Relaxed structures: TiSi2

The outermost plane of Si on both faces of a (010) film of TiSi2 was replaced by Al or Ge. The film has 12 atoms in its cell. They relaxed, at the in-plane lattice that an earlier step gave it.

A (010) film of TiSi2, about 8 Å thick, relaxed in LDA (VASP):
12
Lattice="4.8426 -0.0001 0 -2.3164 4.1316 0 0 0 20.4974" pbc="T T F"
Si 0 0 6.729
Ti 2.421 0 7.258
Si -1.158 2.066 7.87
Si 1.263 2.066 8.353
Ti 0 0 9.364
Si 2.421 0 9.94
Si -1.158 2.066 10.557
Ti 1.263 2.066 11.133
Si 0 0 12.144
Si 2.421 0 12.628
Ti -1.158 2.066 13.239
Si 1.263 2.066 13.769

A (010) film of TiSi2, about 8 Å thick, with Al for the outermost Si, relaxed in LDA (VASP):
12
Lattice="4.8426 -0.0001 0 -2.3164 4.1316 0 0 0 20.04" pbc="T T F"
Al 0 0 6.353
Ti 2.421 0 7.067
Si -1.158 2.066 7.644
Si 1.263 2.066 8.083
Ti 0 0 9.117
Si 2.421 0 9.735
Si -1.158 2.066 10.305
Ti 1.263 2.066 10.923
Si 0 0 11.957
Si 2.421 0 12.396
Ti -1.158 2.066 12.973
Al 1.263 2.066 13.687

A (010) film of TiSi2, about 8 Å thick, with Ge for the outermost Si, relaxed in LDA (VASP):
12
Lattice="4.8426 -0.0001 0 -2.3164 4.1316 0 0 0 20.04" pbc="T T F"
Ge 0 0 6.353
Ti 2.421 0 7.022
Si -1.158 2.066 7.673
Si 1.263 2.066 8.157
Ti 0 0 9.1
Si 2.421 0 9.71
Si -1.158 2.066 10.33
Ti 1.263 2.066 10.939
Si 0 0 11.883
Si 2.421 0 12.367
Ti -1.158 2.066 13.018
Ge 1.263 2.066 13.687
